Orthorhombic TaCrB4 from first principles

TaCrB4 was modelled from VB2 (P6/mmm) by replacing 50% of the V by Cr in an ordered pattern, then replacing V by Ta.

Method
We optimised the atoms and lattice with plane-wave r2SCAN in our DFT code, keeping the symmetry. For comparison we relaxed it with the hybrid HISS (our DFT code) and PBEsol (our DFT code).

Computing times, on virtual CPUs of a shared AMD EPYC server
Method | k-points | One run
r2SCAN (our DFT code) | 13×13×8 | 1.7 min on 1 CPU
r2SCAN (VASP) | 13×13×8 | not given
PBEsol (our DFT code) | 13×13×8 | 82 s on 1 CPU
MVS (VASP) | 13×13×8 | not given
LAK (VASP) | 13×13×8 | not given
HISS (our DFT code) | 11×11×7 | 2.2 min on 6 CPUs
RPA@PBEsol (VASP) | n/a | not given
PBEsol+DMFT (w2dynamics) | 16×14×10 | not given
One run is the wall time to compute the 6-atom cell from scratch, at fixed geometry with those k-points, plus any analysis of its bands, orbitals and charges, which differs between methods. The RPA's time for a cell covers about twenty starts of its program, on the primitive cell and several k-meshes, which count as one run. DMFT's k-points and times are for primitive cells, which can have fewer atoms, and one run covers its bands and all the iterations of its loop.

r2SCAN tends to overstate a metal's moments. HISS tends to make a metal's bands too wide and its moments too large, so a GGA is often nearer to measurement. HISS is a doubly range-separated hybrid on PBE, with exact exchange only at middle range. Bulk TaCrB4 was computed with parallel spins. At its relaxed geometry under PBEsol, the lower of two antiparallel starts ends within 15 meV per magnetic atom, so the true order is left open. That test may not hold for r2SCAN, which finds much larger moments.

Properties
Property | r2SCAN | HISS | PBEsol
Formation energy (eV/atom) | −0.522 | n/a | −0.536
Spin moment per atom (μB) | 0.38 | 0.47 | 0.23
Volume per atom (Å³) | 8.61 | 8.63 | 8.36
Bulk modulus (GPa) | n/a | n/a | 285

It has no band gap in r2SCAN, and the states at the Fermi level are mainly Cr d and Ta d. It has none in HISS either. Local-orbital PBEsol in the program CP2K has no result, as it failed a test of convergence. The hybrid HSE06 in our DFT code has no result, as its electronic state failed the program's own checks. Dynamical mean-field theory (PBEsol+DMFT in w2dynamics; U = 4.5 eV and J = 0.7 eV on Cr d) describes the paramagnet at 600 K. Such results depend on U and J. The paramagnet is a metal whose quasiparticles are damped, so its mass enhancement is rough. It has a mass enhancement of 2.4 and unscreened d moments of up to 1.2 μB.

Experiment
A sample of this composition has been made, with a cell that fits P6/mmm (quoted by Post et al., 1954).

Stability
At 0 K, r2SCAN finds no imaginary vibration at the zone centre, though the machine-learned potential MACE-MPA-0 finds it unstable, with imaginary vibration in a supercell of 48 atoms (down to 90i cm⁻¹). The RPA's numerical error is about 5 meV per atom in a crystal with a clear gap and 15 in one without (40 in a magnetic metal), or at times three times that, so it doesn't resolve smaller differences. Its formation energies count from magnetic elements whose own energies can be 0.1 to 0.2 eV per atom off. In RPA@PBEsol (VASP), at the r2SCAN geometry and so with some strain energy, this crystal's formation energy from the elements is −0.503 eV/atom.

Structure
The crystal is orthorhombic (Pmmm). Its primitive cell in POSCAR format:
TaCrB4
1.0
-3.057 0 0
0 0 -3.2308
0 -5.2283 0
B Cr Ta
4 1 1
Direct
0 0.5 0.6732
0.5 0.5 0.1622
0.5 0.5 0.8378
0 0.5 0.3268
0 0 0
0.5 0 0.5